Relaxed structures: Y2CuGa

In Y2CuGa, every Cu atom was replaced by Zn, Pd or Ag. Each began in the structure of Y2CuGa, and the atoms and the lattice relaxed within its symmetry.

Y2CuGa (P4/mmm), relaxed in r2SCAN (our DFT code):
{"group": "P4/mmm", "cell": {"a": 3.499, "c": 7.149}, "sites": [["Cu", "1c", 0.5, 0.5, 0], ["Ga", "1d", 0.5, 0.5, 0.5], ["Y", "2g", 0, 0, 0.2403]]}

Y2CuGa (P4/mmm), relaxed in PBEsol (our DFT code):
{"group": "P4/mmm", "cell": {"a": 3.444, "c": 7.116}, "sites": [["Cu", "1c", 0.5, 0.5, 0], ["Ga", "1d", 0.5, 0.5, 0.5], ["Y", "2g", 0, 0, 0.2408]]}

Y2CuGa (P4/mmm), relaxed in MS2 (GPAW):
{"group": "P4/mmm", "cell": {"a": 3.478, "c": 7.143}, "sites": [["Cu", "1c", 0.5, 0.5, 0], ["Ga", "1d", 0.5, 0.5, 0.5], ["Y", "2g", 0, 0, 0.2407]]}

Y2ZnGa (P4/mmm), relaxed in PBEsol (our DFT code):
{"group": "P4/mmm", "cell": {"a": 3.517, "c": 7.076}, "sites": [["Ga", "1d", 0.5, 0.5, 0.5], ["Y", "2g", 0, 0, 0.2485], ["Zn", "1c", 0.5, 0.5, 0]]}

Y2ZnGa (P4/mmm), relaxed in MS2 (GPAW):
{"group": "P4/mmm", "cell": {"a": 3.543, "c": 7.112}, "sites": [["Ga", "1d", 0.5, 0.5, 0.5], ["Y", "2g", 0, 0, 0.2483], ["Zn", "1c", 0.5, 0.5, 0]]}

Y2PdGa (P4/mmm), relaxed in PBEsol (our DFT code):
{"group": "P4/mmm", "cell": {"a": 3.507, "c": 6.954}, "sites": [["Ga", "1d", 0.5, 0.5, 0.5], ["Pd", "1c", 0.5, 0.5, 0], ["Y", "2g", 0, 0, 0.2435]]}

Y2PdGa (P4/mmm), relaxed in MS2 (GPAW):
{"group": "P4/mmm", "cell": {"a": 3.532, "c": 7.019}, "sites": [["Ga", "1d", 0.5, 0.5, 0.5], ["Pd", "1c", 0.5, 0.5, 0], ["Y", "2g", 0, 0, 0.2433]]}

Y2AgGa (P4/mmm), relaxed in r2SCAN (our DFT code):
{"group": "P4/mmm", "cell": {"a": 3.563, "c": 7.348}, "sites": [["Ag", "1c", 0.5, 0.5, 0], ["Ga", "1d", 0.5, 0.5, 0.5], ["Y", "2g", 0, 0, 0.2539]]}

Y2AgGa (P4/mmm), relaxed in PBEsol (our DFT code):
{"group": "P4/mmm", "cell": {"a": 3.504, "c": 7.326}, "sites": [["Ag", "1c", 0.5, 0.5, 0], ["Ga", "1d", 0.5, 0.5, 0.5], ["Y", "2g", 0, 0, 0.2542]]}

Y2AgGa (P4/mmm), relaxed in MS2 (GPAW):
{"group": "P4/mmm", "cell": {"a": 3.547, "c": 7.325}, "sites": [["Ag", "1c", 0.5, 0.5, 0], ["Ga", "1d", 0.5, 0.5, 0.5], ["Y", "2g", 0, 0, 0.2535]]}

Y2AgGa (P4/mmm), held on the lattice of Y2CuGa, relaxed in r2SCAN (our DFT code):
{"group": "P4/mmm", "cell": {"a": 3.498, "c": 7.152}, "sites": [["Ag", "1c", 0.5, 0.5, 0], ["Ga", "1d", 0.5, 0.5, 0.5], ["Y", "2g", 0, 0, 0.2543]]}

Y2AgGa (P4/mmm), held on the lattice of Y2CuGa, relaxed in PBEsol (our DFT code):
{"group": "P4/mmm", "cell": {"a": 3.444, "c": 7.117}, "sites": [["Ag", "1c", 0.5, 0.5, 0], ["Ga", "1d", 0.5, 0.5, 0.5], ["Y", "2g", 0, 0, 0.2546]]}

Y2AgGa (P4/mmm), held on the lattice of Y2CuGa, relaxed in MS2 (GPAW):
{"group": "P4/mmm", "cell": {"a": 3.478, "c": 7.144}, "sites": [["Ag", "1c", 0.5, 0.5, 0], ["Ga", "1d", 0.5, 0.5, 0.5], ["Y", "2g", 0, 0, 0.254]]}
